Relaxed structures: Ag

A uniaxial stress strained pure Ag along [0001]. Positive strain is tensile. The atoms and the rest of the lattice relaxed, so that the only stress is the imposed one.

Ag (P63/mmc), -1% uniaxial strain along [0001], relaxed in PBE (GPAW):
{"group": "P6_3/mmc", "cell": {"a": 2.946, "c": 4.735}, "sites": [["Ag", "2c", "1/3", "2/3", 0.25]]}

Ag (P63/mmc), -0.5% uniaxial strain along [0001], relaxed in PBE (GPAW):
{"group": "P6_3/mmc", "cell": {"a": 2.941, "c": 4.759}, "sites": [["Ag", "2c", "1/3", "2/3", 0.25]]}

Ag (P63/mmc), +0.5% uniaxial strain along [0001], relaxed in PBE (GPAW):
{"group": "P6_3/mmc", "cell": {"a": 2.933, "c": 4.807}, "sites": [["Ag", "2c", "1/3", "2/3", 0.25]]}

Ag (P63/mmc), +1% uniaxial strain along [0001], relaxed in PBE (GPAW):
{"group": "P6_3/mmc", "cell": {"a": 2.928, "c": 4.83}, "sites": [["Ag", "2c", "1/3", "2/3", 0.25]]}

Ag (P63/mmc), +1% uniaxial strain along [0001], other dimensions held, relaxed in PBE (GPAW):
{"group": "P6_3/mmc", "cell": {"a": 2.937, "c": 4.83}, "sites": [["Ag", "2c", "1/3", "2/3", 0.25]]}
